Relaxed structures: In5P4As

In In5P4As, every In atom was replaced by Al or Ga. Each began in the structure of In5P4As, and the atoms and the lattice relaxed within its symmetry.

In5P4As (I-4), relaxed in r2SCAN:
{"group": "I-4", "cell": {"a": 9.401, "c": 5.946}, "sites": [["As", "2b", 0, 0, 0.5], ["In", "2c", 0, 0.5, 0.25], ["In", "8g", 0.1022, 0.2037, 0.7568], ["P", "8g", 0.0999, 0.6984, 0.9999]]}

Ga5P4As (I-4), relaxed in r2SCAN:
{"group": "I-4", "cell": {"a": 8.685, "c": 5.493}, "sites": [["As", "2b", 0, 0, 0.5], ["Ga", "2c", 0, 0.5, 0.25], ["Ga", "8g", 0.1024, 0.2043, 0.7576], ["P", "8g", 0.0998, 0.6983, 0.9998]]}
